Relaxed structures: CdZn5Te6

In CdZn5Te6, one Zn atom in 15 (site 4 of 5) was replaced by Al, In or Sb. All runs used one cell of 36 atoms, in which the atoms and the lattice relaxed.

CdZn5Te6 (P3m1), relaxed in HSE06:
{"group": "P3m1", "cell": {"a": 4.39, "c": 21.586}, "sites": [["Cd", "1a", 0, 0, 0.2478], ["Te", "1a", 0, 0, 0.117], ["Te", "1a", 0, 0, 0.6268], ["Te", "1b", "1/3", "2/3", 0.3005], ["Te", "1b", "1/3", "2/3", 0.7902], ["Te", "1c", "2/3", "1/3", 0.4634], ["Te", "1c", "2/3", "1/3", 0.9536], ["Zn", "1a", 0, 0, 0.7501], ["Zn", "1b", "1/3", "2/3", 0.4236], ["Zn", "1b", "1/3", "2/3", 0.9135], ["Zn", "1c", "2/3", "1/3", 0.0769], ["Zn", "1c", "2/3", "1/3", 0.5867]]}

Al substituting for Zn (site 4 of 5) in CdZn5Te6 (P3m1), 1 in 15, relaxed in r2SCAN:
{"group": "P31m", "cell": {"a": 7.639, "c": 21.361}, "sites": [["Al", "1a", 0, 0, 0.2496], ["Cd", "1a", 0, 0, 0.7521], ["Cd", "2b", "1/3", "2/3", 0.7519], ["Te", "1a", 0, 0, 0.374], ["Te", "1a", 0, 0, 0.8845], ["Te", "2b", "1/3", "2/3", 0.3747], ["Te", "2b", "1/3", "2/3", 0.8841], ["Te", "3c", 0, 0.3333, 0.6991], ["Te", "3c", 0, 0.3347, 0.2102], ["Te", "3c", 0, 0.6657, 0.0475], ["Te", "3c", 0, 0.6676, 0.537], ["Zn", "2b", "1/3", "2/3", 0.2521], ["Zn", "3c", 0, 0.3318, 0.083], ["Zn", "3c", 0, 0.3339, 0.5754], ["Zn", "3c", 0, 0.663, 0.4137], ["Zn", "3c", 0, 0.6663, 0.9221]]}

Al substituting for Zn (site 4 of 5) in CdZn5Te6 (P3m1), 1 in 15, relaxed in PBEsol:
{"group": "P31m", "cell": {"a": 7.581, "c": 21.164}, "sites": [["Al", "1a", 0, 0, 0.2497], ["Cd", "1a", 0, 0, 0.7521], ["Cd", "2b", "1/3", "2/3", 0.7519], ["Te", "1a", 0, 0, 0.3749], ["Te", "1a", 0, 0, 0.8842], ["Te", "2b", "1/3", "2/3", 0.375], ["Te", "2b", "1/3", "2/3", 0.8839], ["Te", "3c", 0, 0.3333, 0.6994], ["Te", "3c", 0, 0.3358, 0.2099], ["Te", "3c", 0, 0.6656, 0.0473], ["Te", "3c", 0, 0.6676, 0.5375], ["Zn", "2b", "1/3", "2/3", 0.252], ["Zn", "3c", 0, 0.3317, 0.0828], ["Zn", "3c", 0, 0.334, 0.5755], ["Zn", "3c", 0, 0.663, 0.4139], ["Zn", "3c", 0, 0.6664, 0.9216]]}

Al substituting for Zn (site 4 of 5) in CdZn5Te6 (P3m1), 1 in 15, relaxed in HSE06:
{"group": "P31m", "cell": {"a": 7.655, "c": 21.523}, "sites": [["Al", "1a", 0, 0, 0.75], ["Cd", "1a", 0, 0, 0.2479], ["Cd", "2b", "1/3", "2/3", 0.2484], ["Te", "1a", 0, 0, 0.1163], ["Te", "1a", 0, 0, 0.6266], ["Te", "2b", "1/3", "2/3", 0.1168], ["Te", "2b", "1/3", "2/3", 0.6256], ["Te", "3c", 0, 0.3324, 0.4627], ["Te", "3c", 0, 0.3348, 0.9533], ["Te", "3c", 0, 0.6669, 0.3003], ["Te", "3c", 0, 0.6691, 0.7898], ["Zn", "2b", "1/3", "2/3", 0.7484], ["Zn", "3c", 0, 0.3338, 0.0784], ["Zn", "3c", 0, 0.3374, 0.5857], ["Zn", "3c", 0, 0.6661, 0.4237], ["Zn", "3c", 0, 0.6689, 0.9163]]}

In substituting for Zn (site 4 of 5) in CdZn5Te6 (P3m1), 1 in 15, relaxed in r2SCAN:
{"group": "P31m", "cell": {"a": 7.641, "c": 21.576}, "sites": [["Cd", "1a", 0, 0, 0.2485], ["Cd", "2b", "1/3", "2/3", 0.2476], ["In", "1a", 0, 0, 0.7538], ["Te", "1a", 0, 0, 0.1177], ["Te", "1a", 0, 0, 0.6191], ["Te", "2b", "1/3", "2/3", 0.1166], ["Te", "2b", "1/3", "2/3", 0.6253], ["Te", "3c", 0, 0.3301, 0.9549], ["Te", "3c", 0, 0.3343, 0.4616], ["Te", "3c", 0, 0.6367, 0.7934], ["Te", "3c", 0, 0.6663, 0.3002], ["Zn", "2b", "1/3", "2/3", 0.7477], ["Zn", "3c", 0, 0.3321, 0.0782], ["Zn", "3c", 0, 0.3371, 0.5842], ["Zn", "3c", 0, 0.6622, 0.917], ["Zn", "3c", 0, 0.667, 0.4227]]}

In substituting for Zn (site 4 of 5) in CdZn5Te6 (P3m1), 1 in 15, relaxed in PBEsol:
{"group": "P31m", "cell": {"a": 7.585, "c": 21.349}, "sites": [["Cd", "1a", 0, 0, 0.2483], ["Cd", "2b", "1/3", "2/3", 0.2476], ["In", "1a", 0, 0, 0.7529], ["Te", "1a", 0, 0, 0.1175], ["Te", "1a", 0, 0, 0.6186], ["Te", "2b", "1/3", "2/3", 0.1166], ["Te", "2b", "1/3", "2/3", 0.6249], ["Te", "3c", 0, 0.3306, 0.9548], ["Te", "3c", 0, 0.334, 0.4614], ["Te", "3c", 0, 0.6391, 0.7935], ["Te", "3c", 0, 0.6663, 0.2999], ["Zn", "2b", "1/3", "2/3", 0.7475], ["Zn", "3c", 0, 0.3323, 0.0787], ["Zn", "3c", 0, 0.3376, 0.5843], ["Zn", "3c", 0, 0.6632, 0.9179], ["Zn", "3c", 0, 0.6669, 0.4227]]}

Sb substituting for Zn (site 4 of 5) in CdZn5Te6 (P3m1), 1 in 15, spin-polarized, relaxed in r2SCAN:
{"group": "P31m", "cell": {"a": 7.613, "c": 21.819}, "sites": [["Cd", "1a", 0, 0, 0.2475], ["Cd", "2b", "1/3", "2/3", 0.248], ["Sb", "1a", 0, 0, 0.7331], ["Te", "1a", 0, 0, 0.1189], ["Te", "1a", 0, 0, 0.6005], ["Te", "2b", "1/3", "2/3", 0.1185], ["Te", "2b", "1/3", "2/3", 0.6285], ["Te", "3c", 0, 0.3298, 0.9582], ["Te", "3c", 0, 0.3388, 0.4598], ["Te", "3c", 0, 0.6394, 0.798], ["Te", "3c", 0, 0.6676, 0.3001], ["Zn", "2b", "1/3", "2/3", 0.7531], ["Zn", "3c", 0, 0.3323, 0.0797], ["Zn", "3c", 0, 0.3489, 0.5816], ["Zn", "3c", 0, 0.6618, 0.9195], ["Zn", "3c", 0, 0.6695, 0.421]]}

Sb substituting for Zn (site 4 of 5) in CdZn5Te6 (P3m1), 1 in 15, spin-polarized, relaxed in PBEsol (doubtful):
{"group": "P31m", "cell": {"a": 7.58, "c": 21.518}, "sites": [["Cd", "1a", 0, 0, 0.7516], ["Cd", "2b", "1/3", "2/3", 0.7524], ["Sb", "1a", 0, 0, 0.2551], ["Te", "1a", 0, 0, 0.3904], ["Te", "1a", 0, 0, 0.8811], ["Te", "2b", "1/3", "2/3", 0.3737], ["Te", "2b", "1/3", "2/3", 0.8824], ["Te", "3c", 0, 0.3334, 0.7003], ["Te", "3c", 0, 0.371, 0.2037], ["Te", "3c", 0, 0.6642, 0.5398], ["Te", "3c", 0, 0.6698, 0.043], ["Zn", "2b", "1/3", "2/3", 0.251], ["Zn", "3c", 0, 0.3322, 0.5785], ["Zn", "3c", 0, 0.3375, 0.081], ["Zn", "3c", 0, 0.6557, 0.4176], ["Zn", "3c", 0, 0.6682, 0.9203]]}
